Computed properties of PbHgSe2 (Amm2)

This crystal was built from PbCdSe2 (Amm2; itself made from PbSe by substitution) by replacing Cd by Hg.

Method
The geometry is from r2SCAN+rVV10 (VASP, 450 eV cutoff) under symmetry constraints. Single-point runs followed with LDA (GPAW). Values from rev-vdW-DF2 (VASP) follow a separate relaxation.

Computing times, on virtual CPUs of a shared Intel Xeon server
Method | k-points | One run
r2SCAN+rVV10 (VASP) | 9×10×10 | not given
rev-vdW-DF2 (VASP) | 9×10×10 | not given
LDA (GPAW) | 9×10×10 | 3.3 min on 2 CPUs
r2SCAN+rVV10 (VASP, second run) | 9×10×10 | not given
HSE06 (VASP) | 5×6×6 | not given
One run is the wall time to compute the 4-atom cell from scratch, at fixed geometry with those k-points, plus any analysis of its bands, orbitals and charges, which differs between methods.

A machine-learned potential finds that this structure, once disturbed, distorts and gains at least 116 meV per atom. The Fermi velocity is from interpolated bands, which at times puts it 10 to 20% too low. The density of states is a broadened average over interpolated bands, and can be 20% or more from the value at the Fermi level itself.

Structure
{"space_group": "Amm2 (No. 38)", "abc_angstrom": [4.318, 4.051, 12.03], "angles": [90, 90, 90], "sites": [["Se", "2b", 0.5, 0, 0.879], ["Se", "2a", 0, 0, 0.1309], ["Hg", "2a", 0, 0, 0.3575], ["Pb", "2b", 0.5, 0, 0.6326]]}

Properties
Formation energy (eV/atom): r2SCAN+rVV10 gives −0.283, rev-vdW-DF2 gives −0.213
Volume per atom (Å³): r2SCAN+rVV10 gives 26.30, rev-vdW-DF2 gives 26.43
Density of states at E_F (states/eV per atom): r2SCAN+rVV10 gives 0.28, rev-vdW-DF2 gives 0.34, LDA gives 0.37
Mean Fermi velocity (10⁵ m/s): r2SCAN+rVV10 gives 4.3, rev-vdW-DF2 gives 3.8, LDA gives 3.9

It has no band gap in r2SCAN+rVV10, and the states at the Fermi level are mainly Se p.